Relaxed structures: MoPt2Si3

In MoPt2Si3, every Mo atom was replaced by V or Nb. Each began in the structure of MoPt2Si3, and the atoms and the lattice relaxed within its symmetry.

MoPt2Si3 (Pmc21), relaxed in LDA (VASP):
{"group": "Pmc2_1", "cell": {"a": 3.48, "b": 9.108, "c": 5.448}, "sites": [["Mo", "2a", 0, 0.395, 0.4993], ["Pt", "2a", 0, 0.2862, 0.9987], ["Pt", "2b", 0.5, 0.0322, 0.0041], ["Si", "2a", 0, 0.1249, 0.3429], ["Si", "2b", 0.5, 0.2227, 0.6837], ["Si", "2b", 0.5, 0.4354, 0.1725]]}
